Relaxed structures: Mg2Ir2Al

Films of Mg2Ir2Al with (010) faces were cut to different thicknesses. Each has the bulk's composition, and bare surfaces. Indices refer to the conventional cell of the ordered crystal (Immm). The in-plane lattice was held at the bulk's, and all atoms relaxed.

Mg2Ir2Al (Immm), relaxed in PBEsol (VASP):
{"group": "Immm", "cell": {"a": 3.875, "b": 5.563, "c": 7.748}, "sites": [["Al", "2b", 0, 0.5, 0.5], ["Ir", "4g", 0, 0.2705, 0], ["Mg", "4i", 0, 0, 0.2984]]}

The (010) surface of Mg2Ir2Al (Immm), 5.6 Å film, relaxed in r2SCAN (VASP):
10
Lattice="3.8571 0 0 0 7.7778 0 0 0 18.3349" pbc="T T F"
Ir 0 0 6.95
Al 0 3.889 7.609
Mg 1.929 1.521 7.839
Mg 1.929 6.256 7.839
Ir 1.929 3.889 8.939
Ir 0 0 9.396
Mg 0 2.367 10.496
Mg 0 5.41 10.496
Al 1.929 0 10.726
Ir 1.929 3.889 11.385

The (010) surface of Mg2Ir2Al (Immm), 5.6 Å film, relaxed in PBEsol (VASP):
10
Lattice="3.8751 0 0 0 7.7483 0 0 0 18.3349" pbc="T T F"
Ir 0 0 6.938
Al 0 3.874 7.626
Mg 1.938 1.518 7.84
Mg 1.938 6.23 7.84
Ir 1.938 3.874 8.963
Ir 0 0 9.372
Mg 0 2.356 10.495
Mg 0 5.392 10.495
Al 1.938 0 10.709
Ir 1.938 3.874 11.397

The (010) surface of Mg2Ir2Al (Immm), 8.3 Å film, relaxed in r2SCAN (VASP):
15
Lattice="3.8571 0 0 0 7.7778 0 0 0 21.1166" pbc="T T F"
Ir 0 0 6.706
Mg 1.929 1.538 7.791
Mg 1.929 6.24 7.791
Al 0 3.889 7.894
Ir 0 0 9.126
Ir 1.929 3.889 9.232
Al 1.929 0 10.558
Mg 0 2.327 10.558
Mg 0 5.451 10.558
Ir 1.929 3.889 11.884
Ir 0 0 11.991
Al 0 3.889 13.223
Mg 1.929 1.538 13.326
Mg 1.929 6.24 13.326
Ir 0 0 14.411

The (010) surface of Mg2Ir2Al (Immm), 8.3 Å film, relaxed in PBEsol (VASP):
15
Lattice="3.8751 0 0 0 7.7483 0 0 0 21.1166" pbc="T T F"
Ir 0 0 6.722
Mg 1.938 1.54 7.797
Mg 1.938 6.208 7.797
Al 0 3.874 7.895
Ir 0 0 9.132
Ir 1.938 3.874 9.245
Al 1.938 0 10.558
Mg 0 2.32 10.558
Mg 0 5.428 10.558
Ir 1.938 3.874 11.872
Ir 0 0 11.984
Al 0 3.874 13.222
Mg 1.938 1.54 13.32
Mg 1.938 6.208 13.32
Ir 0 0 14.395

The (010) surface of Mg2Ir2Al (Immm), 11.1 Å film, relaxed in r2SCAN (VASP):
20
Lattice="3.8571 0 0 0 7.7778 0 0 0 23.8983" pbc="T T F"
Ir 0 0 6.792
Mg 1.929 1.522 7.822
Al 0 3.889 7.751
Mg 1.929 6.255 7.822
Ir 1.929 3.889 9.101
Ir 0 0 9.23
Mg 0 2.32 10.533
Mg 0 5.457 10.533
Al 1.929 0 10.674
Ir 1.929 3.889 11.691
Ir 0 0 12.208
Al 0 3.889 13.224
Mg 1.929 1.568 13.366
Mg 1.929 6.209 13.366
Ir 1.929 3.889 14.668
Ir 0 0 14.797
Al 1.929 0 16.147
Mg 0 2.367 16.077
Mg 0 5.411 16.077
Ir 1.929 3.889 17.106

The (010) surface of Mg2Ir2Al (Immm), 11.1 Å film, relaxed in PBEsol (VASP):
20
Lattice="3.8751 0 0 0 7.7483 0 0 0 23.8983" pbc="T T F"
Ir 0 0 6.801
Mg 1.938 1.522 7.833
Al 0 3.874 7.775
Mg 1.938 6.226 7.833
Ir 1.938 3.874 9.136
Ir 0 0 9.228
Mg 0 2.313 10.542
Mg 0 5.436 10.542
Al 1.938 0 10.665
Ir 1.938 3.874 11.708
Ir 0 0 12.19
Al 0 3.874 13.233
Mg 1.938 1.561 13.356
Mg 1.938 6.187 13.356
Ir 1.938 3.874 14.67
Ir 0 0 14.762
Al 1.938 0 16.123
Mg 0 2.352 16.065
Mg 0 5.396 16.065
Ir 1.938 3.874 17.098
